Relaxed structures: Sr2LaRuO6

In Sr2LaRuO6, every La atom was replaced by Sc or Y. Each began in the structure of Sr2LaRuO6, and the atoms and the lattice relaxed within its symmetry.

Sr2LaRuO6 (P-1), spin-polarized, unstable to distortion according to a learned potential, relaxed in PBEsol (VASP):
{"group": "P-1", "cell": {"a": 5.755, "b": 5.846, "c": 5.953, "alpha": 90.35, "beta": 118.84, "gamma": 119.41}, "sites": [["La", "1a", 0, 0, 0], ["O", "2i", 0.0255, 0.7967, 0.3411], ["O", "2i", 0.0895, 0.7138, 0.8203], ["O", "2i", 0.4584, 0.6691, 0.6743], ["Ru", "1g", 0, 0.5, 0.5], ["Sr", "2i", 0.4893, 0.2511, 0.7243]]}

Sr2LaRuO6 (P-1), spin-polarized, unstable to distortion according to a learned potential, relaxed in WC (Quantum ESPRESSO):
{"group": "P-1", "cell": {"a": 5.755, "b": 5.853, "c": 5.963, "alpha": 90.35, "beta": 118.84, "gamma": 119.35}, "sites": [["La", "1a", 0, 0, 0], ["O", "2i", 0.0264, 0.7984, 0.3431], ["O", "2i", 0.0908, 0.7126, 0.8221], ["O", "2i", 0.4584, 0.6675, 0.673], ["Ru", "1g", 0, 0.5, 0.5], ["Sr", "2i", 0.4892, 0.2517, 0.7233]]}

Sr2ScRuO6 (P-1), spin-polarized, relaxed in PBEsol (VASP):
{"group": "P-1", "cell": {"a": 5.601, "b": 5.602, "c": 5.612, "alpha": 60.19, "beta": 89.7, "gamma": 60.02}, "sites": [["O", "2i", 0.2271, 0.9959, 0.2927], ["O", "2i", 0.2288, 0.4845, 0.286], ["O", "2i", 0.3161, 0.947, 0.7996], ["Ru", "1f", 0.5, 0, 0.5], ["Sc", "1a", 0, 0, 0], ["Sr", "2i", 0.2467, 0.5036, 0.7449]]}

Sr2YRuO6 (C2/m), spin-polarized, relaxed in WC (Quantum ESPRESSO):
{"group": "C2/m", "cell": {"a": 9.887, "b": 5.742, "c": 5.812, "beta": 124.89}, "sites": [["O", "4i", 0.2325, 0.5, 0.8151], ["O", "8j", 0.0462, 0.2622, 0.3137], ["Ru", "2d", 0, 0.5, 0.5], ["Sr", "4i", 0.2466, 0, 0.7346], ["Y", "2a", 0, 0, 0]]}

Sr2YRuO6 (C2/m), spin-polarized, relaxed in r2SCAN (VASP):
{"group": "C2/m", "cell": {"a": 9.956, "b": 5.773, "c": 5.84, "beta": 125.02}, "sites": [["O", "4i", 0.2326, 0.5, 0.8107], ["O", "8j", 0.0432, 0.2629, 0.3109], ["Ru", "2d", 0, 0.5, 0.5], ["Sr", "4i", 0.247, 0, 0.737], ["Y", "2a", 0, 0, 0]]}

Sr2ScRuO6 (P-1), held on the lattice of Sr2LaRuO6, spin-polarized, relaxed in PBEsol (VASP):
{"group": "P-1", "cell": {"a": 5.757, "b": 5.843, "c": 5.956, "alpha": 90.34, "beta": 118.87, "gamma": 119.4}, "sites": [["O", "2i", 0.0163, 0.7732, 0.2938], ["O", "2i", 0.0416, 0.7372, 0.7813], ["O", "2i", 0.4799, 0.7084, 0.7138], ["Ru", "1g", 0, 0.5, 0.5], ["Sc", "1a", 0, 0, 0], ["Sr", "2i", 0.4904, 0.2476, 0.7274]]}
